Relaxed structures: ScPd7P2

In ScPd7P2, one Pd atom in 35 (10-fold site) was replaced by Co or Pt. All runs used one cell of 50 atoms, in which the atoms and the lattice relaxed.

Co substituting for Pd (10-fold site) in ScPd7P2 (I4/mmm), 1 in 35, relaxed in r2SCAN:
{"group": "I-4", "cell": {"a": 8.841, "c": 19.511}, "sites": [["Co", "2d", 0, 0.5, 0.75], ["P", "4e", 0, 0, 0.1717], ["P", "8g", 0.093, 0.3134, 0.6784], ["P", "8g", 0.0988, 0.2996, 0.3279], ["Pd", "2a", 0, 0, 0], ["Pd", "2c", 0, 0.5, 0.25], ["Pd", "4f", 0, 0.5, 0.1049], ["Pd", "4f", 0, 0.5, 0.6042], ["Pd", "8g", 0.0986, 0.2993, 0.4995], ["Pd", "8g", 0.0989, 0.8004, 0.249], ["Pd", "8g", 0.0991, 0.7999, 0.6054], ["Pd", "8g", 0.0997, 0.7981, 0.8951], ["Pd", "8g", 0.0997, 0.7998, 0.1044], ["Pd", "8g", 0.0998, 0.7979, 0.7502], ["Pd", "8g", 0.1037, 0.8021, 0.3934], ["Sc", "2b", 0, 0, 0.5], ["Sc", "8g", 0.1015, 0.2999, 0.0004]]}

Co substituting for Pd (10-fold site) in ScPd7P2 (I4/mmm), 1 in 35, relaxed in PBEsol:
{"group": "I-4", "cell": {"a": 8.777, "c": 19.359}, "sites": [["Co", "2a", 0, 0, 0], ["P", "4f", 0, 0.5, 0.0779], ["P", "8g", 0.0937, 0.8124, 0.9281], ["P", "8g", 0.0988, 0.7994, 0.5776], ["Pd", "2b", 0, 0, 0.5], ["Pd", "2c", 0, 0.5, 0.25], ["Pd", "4e", 0, 0, 0.1459], ["Pd", "4e", 0, 0, 0.3548], ["Pd", "8g", 0.0987, 0.7992, 0.7495], ["Pd", "8g", 0.0992, 0.2999, 0.8553], ["Pd", "8g", 0.0994, 0.2986, 0.0002], ["Pd", "8g", 0.0995, 0.2999, 0.4991], ["Pd", "8g", 0.0997, 0.2982, 0.1451], ["Pd", "8g", 0.0997, 0.2998, 0.3544], ["Pd", "8g", 0.1036, 0.302, 0.6435], ["Sc", "2d", 0, 0.5, 0.75], ["Sc", "8g", 0.1013, 0.8, 0.2504]]}

Co substituting for Pd (10-fold site) in ScPd7P2 (I4/mmm), 1 in 35, relaxed in r2SCAN+rVV10:
{"group": "I-4", "cell": {"a": 8.808, "c": 19.438}, "sites": [["Co", "2a", 0, 0, 0], ["P", "4f", 0, 0.5, 0.0782], ["P", "8g", 0.0932, 0.8132, 0.9284], ["P", "8g", 0.0988, 0.7994, 0.5778], ["Pd", "2b", 0, 0, 0.5], ["Pd", "2c", 0, 0.5, 0.25], ["Pd", "4e", 0, 0, 0.146], ["Pd", "4e", 0, 0, 0.3548], ["Pd", "8g", 0.0986, 0.7992, 0.7494], ["Pd", "8g", 0.0991, 0.3001, 0.499], ["Pd", "8g", 0.0991, 0.2999, 0.8553], ["Pd", "8g", 0.0996, 0.2981, 0.0002], ["Pd", "8g", 0.0997, 0.2982, 0.1452], ["Pd", "8g", 0.0998, 0.2998, 0.3544], ["Pd", "8g", 0.1037, 0.3021, 0.6435], ["Sc", "2d", 0, 0.5, 0.75], ["Sc", "8g", 0.1015, 0.7999, 0.2504]]}

Pt substituting for Pd (10-fold site) in ScPd7P2 (I4/mmm), 1 in 35, relaxed in r2SCAN:
{"group": "I-4", "cell": {"a": 8.876, "c": 19.519}, "sites": [["P", "4f", 0, 0.5, 0.0774], ["P", "8g", 0.099, 0.802, 0.9238], ["P", "8g", 0.1001, 0.8005, 0.5773], ["Pd", "2b", 0, 0, 0.5], ["Pd", "2c", 0, 0.5, 0.25], ["Pd", "4e", 0, 0, 0.1457], ["Pd", "4e", 0, 0, 0.3548], ["Pd", "8g", 0.0993, 0.3001, 0.8548], ["Pd", "8g", 0.0994, 0.3001, 0.5], ["Pd", "8g", 0.1, 0.7998, 0.7498], ["Pd", "8g", 0.1001, 0.3001, 0.6451], ["Pd", "8g", 0.1004, 0.3003, 0.3547], ["Pd", "8g", 0.1005, 0.3005, 0], ["Pd", "8g", 0.1006, 0.2997, 0.1453], ["Pt", "2a", 0, 0, 0], ["Sc", "2d", 0, 0.5, 0.75], ["Sc", "8g", 0.1001, 0.8001, 0.2501]]}

Pt substituting for Pd (10-fold site) in ScPd7P2 (I4/mmm), 1 in 35, relaxed in PBEsol:
{"group": "I-4", "cell": {"a": 8.814, "c": 19.357}, "sites": [["P", "4f", 0, 0.5, 0.0771], ["P", "8g", 0.0994, 0.8011, 0.9236], ["P", "8g", 0.1002, 0.8005, 0.577], ["Pd", "2b", 0, 0, 0.5], ["Pd", "2c", 0, 0.5, 0.25], ["Pd", "4e", 0, 0, 0.1456], ["Pd", "4e", 0, 0, 0.3547], ["Pd", "8g", 0.0994, 0.3001, 0.5], ["Pd", "8g", 0.0995, 0.3002, 0.8547], ["Pd", "8g", 0.0999, 0.3, 0.6452], ["Pd", "8g", 0.1, 0.7999, 0.7499], ["Pd", "8g", 0.1004, 0.3003, 0.3547], ["Pd", "8g", 0.1004, 0.3003, 0], ["Pd", "8g", 0.1006, 0.2999, 0.1454], ["Pt", "2a", 0, 0, 0], ["Sc", "2d", 0, 0.5, 0.75], ["Sc", "8g", 0.1, 0.8001, 0.2501]]}

Pt substituting for Pd (10-fold site) in ScPd7P2 (I4/mmm), 1 in 35, relaxed in r2SCAN+rVV10:
{"group": "I-4", "cell": {"a": 8.844, "c": 19.44}, "sites": [["P", "4f", 0, 0.5, 0.0773], ["P", "8g", 0.0991, 0.8017, 0.9238], ["P", "8g", 0.1002, 0.8005, 0.5772], ["Pd", "2b", 0, 0, 0.5], ["Pd", "2c", 0, 0.5, 0.25], ["Pd", "4e", 0, 0, 0.1458], ["Pd", "4e", 0, 0, 0.3547], ["Pd", "8g", 0.0994, 0.3001, 0.8547], ["Pd", "8g", 0.0994, 0.3001, 0.5], ["Pd", "8g", 0.1, 0.7998, 0.7498], ["Pd", "8g", 0.1001, 0.3001, 0.6452], ["Pd", "8g", 0.1004, 0.3003, 0.3546], ["Pd", "8g", 0.1005, 0.3004, 0], ["Pd", "8g", 0.1006, 0.2997, 0.1454], ["Pt", "2a", 0, 0, 0], ["Sc", "2d", 0, 0.5, 0.75], ["Sc", "8g", 0.1001, 0.8001, 0.2501]]}
